Relaxed structures: Ag2SiS3

Films of Ag2SiS3 with (100) faces were cut to different thicknesses. Each has the bulk's composition, and bare surfaces. Indices refer to the conventional cell of the ordered crystal (Cmc21). The in-plane lattice was held at the bulk's, and all atoms relaxed.

Ag2SiS3 (Cmc21), relaxed in LDA (CP2K):
{"group": "Cmc2_1", "cell": {"a": 11.147, "b": 6.852, "c": 6.255}, "sites": [["Ag", "8b", 0.1445, 0.1441, 0.5059], ["S", "4a", 0, 0.3693, 0.3238], ["S", "8b", 0.1588, 0.1982, 0.8931], ["Si", "4a", 0, 0.3415, 0.9677]]}

The (100) surface of Ag2SiS3 (Cmc21), 5.7 Å film, relaxed in HSE06 (our DFT code):
12
Lattice="6.2883 0.0001 0 -0.0001 7.0366 0 0 0 16.5622" pbc="T T F"
S 2.421 1.93 6.44
S 5.565 5.106 6.44
Ag 0.143 2.82 6.786
Ag 3.287 4.217 6.786
S 5.133 0.951 8.281
Si 2.878 1.051 8.281
Si 6.022 5.986 8.281
S 1.988 6.086 8.281
Ag 0.143 2.82 9.776
Ag 3.287 4.217 9.776
S 2.421 1.93 10.122
S 5.565 5.106 10.122

The (100) surface of Ag2SiS3 (Cmc21), 5.7 Å film, relaxed in PBEsol (our DFT code):
12
Lattice="6.2899 0.0001 0 -0.0001 6.8779 0 0 0 16.5622" pbc="T T F"
S 2.397 1.904 6.426
S 5.542 4.974 6.426
Ag 0.167 2.764 6.848
Ag 3.312 4.114 6.848
Si 2.871 1.037 8.281
S 5.143 0.982 8.281
Si 6.016 5.841 8.281
S 1.998 5.896 8.281
Ag 0.167 2.764 9.714
Ag 3.312 4.114 9.714
S 2.397 1.904 10.136
S 5.542 4.974 10.136

The (100) surface of Ag2SiS3 (Cmc21), 5.7 Å film, relaxed in r2SCAN (our DFT code):
12
Lattice="6.2798 0.0001 0 -0.0001 7.0496 0 0 0 16.5622" pbc="T T F"
S 2.342 1.856 6.437
S 5.481 5.193 6.437
Ag 0.249 3.033 6.807
Ag 3.389 4.017 6.807
Si 2.846 0.981 8.281
S 5.094 1.005 8.281
S 1.954 6.045 8.281
Si 5.986 6.068 8.281
Ag 0.249 3.033 9.755
Ag 3.389 4.017 9.755
S 2.342 1.856 10.126
S 5.481 5.193 10.126

The (100) surface of Ag2SiS3 (Cmc21), 5.7 Å film, relaxed in LDA (CP2K):
12
Lattice="6.2569 0.0001 0 -0.0001 6.849 0 0 0 16.5622" pbc="T T F"
S 2.397 1.917 6.44
S 5.525 4.932 6.44
Ag 0.152 2.716 6.87
Ag 3.28 4.134 6.87
Si 2.858 1.047 8.281
S 5.118 0.962 8.281
Si 5.987 5.802 8.281
S 1.989 5.887 8.281
Ag 0.152 2.716 9.692
Ag 3.28 4.134 9.692
S 2.397 1.917 10.122
S 5.525 4.932 10.122

The (100) surface of Ag2SiS3 (Cmc21), 11.4 Å film, relaxed in HSE06 (our DFT code):
24
Lattice="6.2883 0.0001 0 -0.0001 7.0366 0 0 0 22.2569" pbc="T T F"
S 2.478 1.99 6.343
S 5.622 5.047 6.343
Ag 0.188 2.781 6.913
Ag 3.332 4.256 6.913
S 5.167 0.908 8.219
Si 2.924 1.084 8.153
Si 6.068 5.953 8.153
S 2.023 6.128 8.219
S 2.446 2.087 9.928
S 5.59 4.949 9.928
Ag 6.224 2.499 10.068
Ag 3.08 4.538 10.068
Ag 3.08 1.02 12.189
Ag 6.224 6.017 12.189
S 5.59 1.431 12.329
S 2.446 5.606 12.329
S 2.023 2.61 14.038
S 5.167 4.427 14.038
Si 6.068 2.435 14.104
Si 2.924 4.602 14.104
Ag 3.332 0.737 15.344
Ag 0.188 6.299 15.344
S 5.622 1.528 15.914
S 2.478 5.508 15.914

The (100) surface of Ag2SiS3 (Cmc21), 11.4 Å film, relaxed in PBEsol (our DFT code):
24
Lattice="6.2899 0.0001 0 -0.0001 6.8779 0 0 0 22.2569" pbc="T T F"
S 2.455 2.003 6.417
S 5.6 4.875 6.417
Ag 0.232 2.724 7.132
Ag 3.376 4.154 7.132
Si 2.909 1.088 8.231
Si 6.054 5.79 8.231
S 5.161 0.914 8.282
S 2.016 5.964 8.282
S 2.427 2.095 10.02
S 5.572 4.783 10.02
Ag 6.249 2.392 10.06
Ag 3.104 4.486 10.06
Ag 3.104 1.047 12.197
S 5.572 1.344 12.237
S 2.427 5.534 12.237
Ag 6.249 5.831 12.197
Si 6.054 2.351 14.026
S 2.016 2.525 13.975
S 5.161 4.353 13.975
Si 2.909 4.527 14.026
Ag 3.377 0.715 15.125
Ag 0.231 6.163 15.125
S 5.6 1.436 15.84
S 2.455 5.442 15.84

The (100) surface of Ag2SiS3 (Cmc21), 11.4 Å film, relaxed in r2SCAN (our DFT code):
24
Lattice="6.2798 0.0001 0 -0.0001 7.0496 0 0 0 22.2569" pbc="T T F"
S 2.456 1.993 6.385
S 5.596 5.057 6.385
Ag 0.21 2.843 7.052
Ag 3.35 4.207 7.052
Si 2.921 1.077 8.187
Si 6.061 5.972 8.187
S 5.166 0.918 8.253
S 2.026 6.132 8.253
S 2.433 2.077 9.968
S 5.573 4.973 9.968
Ag 6.215 2.544 10.058
Ag 3.075 4.505 10.058
Ag 3.075 0.98 12.199
Ag 6.215 6.069 12.199
S 5.573 1.448 12.289
S 2.433 5.602 12.289
S 2.026 2.607 14.003
S 5.166 4.443 14.003
Si 6.061 2.448 14.07
Si 2.921 4.602 14.07
Ag 3.35 0.682 15.205
Ag 0.21 6.368 15.205
S 5.596 1.532 15.872
S 2.456 5.518 15.872

The (100) surface of Ag2SiS3 (Cmc21), 11.4 Å film, relaxed in LDA (CP2K):
24
Lattice="6.2569 0.0001 0 -0.0001 6.849 0 0 0 22.2569" pbc="T T F"
S 2.44 2 6.477
S 5.568 4.849 6.477
Ag 0.231 2.712 7.201
Ag 3.359 4.137 7.201
S 5.131 0.906 8.32
Si 2.893 1.081 8.273
Si 6.022 5.768 8.273
S 2.002 5.943 8.32
S 2.411 2.084 10.051
Ag 6.223 2.398 10.067
Ag 3.095 4.451 10.067
S 5.54 4.766 10.051
Ag 3.095 1.027 12.19
S 5.54 1.341 12.206
S 2.411 5.508 12.206
Ag 6.223 5.822 12.19
S 2.002 2.519 13.937
S 5.131 4.331 13.937
Si 6.022 2.344 13.984
Si 2.893 4.505 13.984
Ag 3.359 0.712 15.056
Ag 0.231 6.137 15.056
S 5.568 1.424 15.78
S 2.44 5.425 15.78

The (100) surface of Ag2SiS3 (Cmc21), 17.1 Å film, relaxed in HSE06 (our DFT code):
36
Lattice="6.2883 0.0001 0 -0.0001 7.0366 0 0 0 27.9516" pbc="T T F"
S 2.492 1.987 6.248
S 5.636 5.05 6.248
Ag 0.203 2.785 6.809
Ag 3.348 4.252 6.809
S 5.181 0.91 8.117
Si 2.938 1.083 8.06
Si 6.082 5.954 8.06
S 2.037 6.127 8.117
S 2.462 2.078 9.839
S 5.606 4.959 9.839
Ag 6.244 2.511 9.944
Ag 3.1 4.526 9.944
Ag 3.095 1.018 12.13
Ag 6.239 6.019 12.13
S 5.606 1.44 12.213
S 2.462 5.597 12.213
Si 6.086 2.436 13.976
S 2.039 2.607 13.976
S 5.183 4.43 13.976
Si 2.942 4.601 13.976
S 5.606 1.44 15.739
S 2.462 5.597 15.739
Ag 3.095 1.018 15.822
Ag 6.239 6.019 15.822
Ag 6.244 2.511 18.007
Ag 3.1 4.526 18.007
S 2.462 2.078 18.112
S 5.606 4.959 18.112
S 5.181 0.91 19.835
S 2.037 6.127 19.835
Si 2.938 1.083 19.891
Si 6.082 5.954 19.891
Ag 0.203 2.785 21.143
Ag 3.348 4.252 21.143
S 2.492 1.987 21.703
S 5.636 5.05 21.703

The (100) surface of Ag2SiS3 (Cmc21), 17.1 Å film, relaxed in PBEsol (our DFT code):
36
Lattice="6.2899 0.0001 0 -0.0001 6.8779 0 0 0 27.9516" pbc="T T F"
S 2.468 1.997 6.406
S 5.613 4.881 6.406
Ag 0.243 2.725 7.106
Ag 3.387 4.153 7.106
Si 2.921 1.088 8.224
Si 6.066 5.79 8.224
S 5.175 0.915 8.265
S 2.03 5.963 8.265
S 2.442 2.084 10.019
Ag 6.265 2.404 10.028
Ag 3.12 4.474 10.028
S 5.587 4.794 10.019
Ag 3.129 1.048 12.233
S 5.593 1.342 12.208
S 2.448 5.536 12.208
Ag 6.274 5.83 12.233
Si 6.077 2.35 13.976
S 2.035 2.524 13.976
S 5.18 4.354 13.976
Si 2.932 4.528 13.976
Ag 3.129 1.048 15.719
S 5.593 1.342 15.744
S 2.448 5.536 15.744
Ag 6.274 5.83 15.719
S 2.442 2.084 17.932
Ag 6.265 2.404 17.924
Ag 3.12 4.474 17.924
S 5.587 4.794 17.932
S 5.175 0.915 19.687
Si 2.921 1.088 19.727
Si 6.066 5.79 19.727
S 2.03 5.963 19.687
Ag 0.243 2.725 20.845
Ag 3.387 4.153 20.845
S 2.468 1.997 21.546
S 5.613 4.881 21.546

The (100) surface of Ag2SiS3 (Cmc21), 17.1 Å film, relaxed in r2SCAN (our DFT code):
36
Lattice="6.2798 0.0001 0 -0.0001 7.0496 0 0 0 27.9516" pbc="T T F"
S 2.47 1.986 6.335
S 5.609 5.064 6.335
Ag 0.229 2.851 6.986
Ag 3.369 4.199 6.986
Si 2.935 1.075 8.141
Si 6.075 5.975 8.141
S 5.181 0.921 8.194
S 2.041 6.129 8.194
S 2.448 2.064 9.928
S 5.588 4.986 9.928
Ag 6.234 2.561 9.976
Ag 3.094 4.489 9.976
Ag 3.093 0.984 12.2
S 5.59 1.449 12.212
S 2.45 5.601 12.212
Ag 6.233 6.066 12.2
Si 6.079 2.443 13.976
S 2.042 2.608 13.976
S 5.181 4.442 13.976
Si 2.939 4.607 13.976
S 5.59 1.449 15.74
S 2.45 5.601 15.74
Ag 3.093 0.984 15.752
Ag 6.233 6.066 15.752
S 2.448 2.064 18.024
Ag 6.234 2.561 17.976
Ag 3.094 4.489 17.976
S 5.588 4.986 18.024
S 5.181 0.921 19.758
Si 2.935 1.075 19.81
Si 6.075 5.975 19.81
S 2.041 6.129 19.758
Ag 0.229 2.851 20.966
Ag 3.369 4.199 20.966
S 2.47 1.986 21.616
S 5.609 5.064 21.616

The (100) surface of Ag2SiS3 (Cmc21), 17.1 Å film, relaxed in LDA (CP2K):
36
Lattice="6.2569 0.0001 0 -0.0001 6.849 0 0 0 27.9516" pbc="T T F"
S 2.456 1.993 6.525
S 5.585 4.856 6.525
Ag 0.246 2.715 7.229
Ag 3.374 4.134 7.229
Si 2.908 1.08 8.327
Si 6.037 5.769 8.327
S 5.147 0.909 8.358
S 2.019 5.94 8.358
S 2.43 2.067 10.112
Ag 6.244 2.415 10.087
Ag 3.115 4.434 10.087
S 5.558 4.782 10.112
S 5.553 1.337 12.223
S 2.425 5.512 12.223
Ag 3.119 1.022 12.298
Ag 6.248 5.827 12.298
Si 6.034 2.343 13.976
S 2.006 2.522 13.976
S 5.134 4.327 13.976
Si 2.905 4.506 13.976
Ag 3.119 1.022 15.653
S 5.553 1.337 15.729
S 2.425 5.512 15.729
Ag 6.248 5.827 15.653
S 2.43 2.067 17.839
S 5.558 4.782 17.839
Ag 6.244 2.415 17.865
Ag 3.115 4.434 17.865
S 5.147 0.909 19.593
Si 2.908 1.08 19.625
Si 6.037 5.769 19.625
S 2.019 5.94 19.593
Ag 0.246 2.715 20.723
Ag 3.374 4.134 20.723
S 2.456 1.993 21.427
S 5.585 4.856 21.427
